Crystal record: Ti2HfRh3 (P4/mmm)

Ti2HfRh3 was modelled from Ti2NbRh3 (P4/mmm) by replacing Nb by Hf.

r2SCAN: meta-GGA DFT, gave the structure
HSE06: hybrid DFT, relaxed for itself

Computing times, on virtual CPUs of a shared Intel Xeon server
Method | k-points | One run
r2SCAN | 12×12×3 | 61 s on 1 CPU
r2SCAN+SOC | 12×12×3 | 2.8 min on 2 CPUs
HSEsol | 10×10×3 | 63 s on 4 CPUs
HSE06 | 10×10×3 | 76 s on 4 CPUs
One run is the wall time to compute the 6-atom cell from scratch, at fixed geometry with those k-points, plus any analysis of its bands, orbitals and charges, which differs between methods.

The plasma energy is the unscreened one, from the bands' slopes on the Fermi surface, which was sampled on a fine grid of its own, and not on the k-mesh. It is not the plasmon's energy, which is shifted by transitions between bands. Among metals that have been measured, Drude fits to optical data mostly come within 10% of such values for simple and noble metals. They are up to about 40% lower for transition metals and their compounds, and lower still for strongly correlated ones. The mean over directions is a root mean square, and can be far from the value in any one direction: here the values in the basal plane and along c differ by a factor of up to 1.6. Spin-orbit coupling can matter with Hf: in tests on metals with 5d elements, it lowered the plasma energy by 5% typically and 17% at most. The product ρλ of resistivity and mean free path follows from the Fermi surface alone, which was sampled on a fine grid of its own, and not on the k-mesh. It assumes one mean free path λ for all electrons, and gives neither ρ nor λ by itself. The smaller it is, the less resistivity a thin film's or wire's surfaces add. As a guide to real films it is rough: among metals that have been measured, fits to resistivity against thickness match it for some, and are larger for most, at times tenfold. The mean over directions is a harmonic one, and can be far from the value in any one direction: here the values in the basal plane and along c differ by a factor of up to 2.0. Spin-orbit coupling can matter with Hf: in tests on W and Pt, it raised ρλ by 10 to 25%. HSE06 tends to make a metal's bands too wide and its moments too large, so a GGA is often nearer to measurement.

The crystal is tetragonal, P4/mmm (No. 123), with a = 3.030 Å, c = 10.145 Å. Its sites are Ti 2g (0, 0, 0.3407); Hf 1a (0, 0, 0); Rh 1d (1/2, 1/2, 1/2), 2h (1/2, 1/2, 0.1942).

Property | Method and value
Formation energy (eV/atom) | r2SCAN gives −0.830, HSE06 gives −0.955
Volume per atom (Å³) | r2SCAN gives 15.52, HSE06 gives 15.45
Drude plasma energy (mean over directions), in eV | r2SCAN gives 3.80
Resistivity times mean free path, ρλ (mean over directions), in 10⁻¹⁶ Ω m² | r2SCAN gives 12.60

It has no band gap in r2SCAN, and the states at the Fermi level are mainly Ti d and Rh d. It has none in HSEsol or HSE06 either.

At 0 K, PBEsol in a DFT program finds no imaginary vibration in a supercell of 300 atoms, though the machine-learned potential SevenNet-l3i5 finds it unstable, with imaginary vibration at the zone centre (down to 30i cm⁻¹).